Crystal record: NbAg4 (I4/m)

NbAg4 was modelled from NbPd4 (I4/m) by replacing Pd by Ag.

Structure relaxed by r2SCAN in a DFT program. Relaxed separately: the hybrid HSE06, PBEsol and the machine-learned potential MACE-MPA-0.

Computing times, on virtual CPUs of a shared AMD EPYC server
Method | k-points | One run
r2SCAN | 11×11×11 | 69 s on 1 CPU
PBEsol | 11×11×11 | 57 s on 1 CPU
r2SCAN (second run) | 11×11×11 | 39 s on 1 CPU
HSE06 | 9×9×9 | 44 s on 8 CPUs
MACE-MPA-0 | n/a | under 1 s on 1 CPU
One run is the wall time to compute the 5-atom cell from scratch, at fixed geometry with those k-points, plus any analysis of its bands, orbitals and charges, which differs between methods.

HSE06 tends to make a metal's bands too wide and its moments too large, so a GGA is often nearer to measurement. The density of states is a broadened average over interpolated bands, and can be 20% or more from the value at the Fermi level itself.

The crystal is tetragonal (I4/m). Its primitive cell in fractional coordinates:
a, b, c = 4.995, 4.995, 4.995 Å; α, β, γ = 100.18°, 100.18°, 130.28°
Nb 0 0 0
Ag 0.2017 0.3982 0.5999
Ag 0.7983 0.6018 0.4001
Ag 0.6018 0.2017 0.8035
Ag 0.3982 0.7983 0.1965

Property | r2SCAN | HSE06 | PBEsol | MACE-MPA-0
Formation energy (eV/atom) | 0.336 | 0.387 | 0.274 | 0.281
Volume per atom (Å³) | 17.25 | 17.41 | 16.74 | 18.01
Bulk modulus (GPa) | n/a | 119 | 142 | 106
Density of states at E_F (states/eV per atom) | 0.91 | 0.70 | 0.98 | n/a
Shear modulus (GPa) | n/a | 32 | 38 | 34
Debye temperature from elasticity (K) | n/a | 233 | 250 | 238
Highest phonon at Γ (cm⁻¹) | 180 | 179 | 186 | 166

It has no band gap in r2SCAN, and the states at the Fermi level are mainly Nb d. It has none in HSE06 either.

At 0 K, r2SCAN finds no imaginary vibration at the zone centre. In r2SCAN it is unstable against its elements.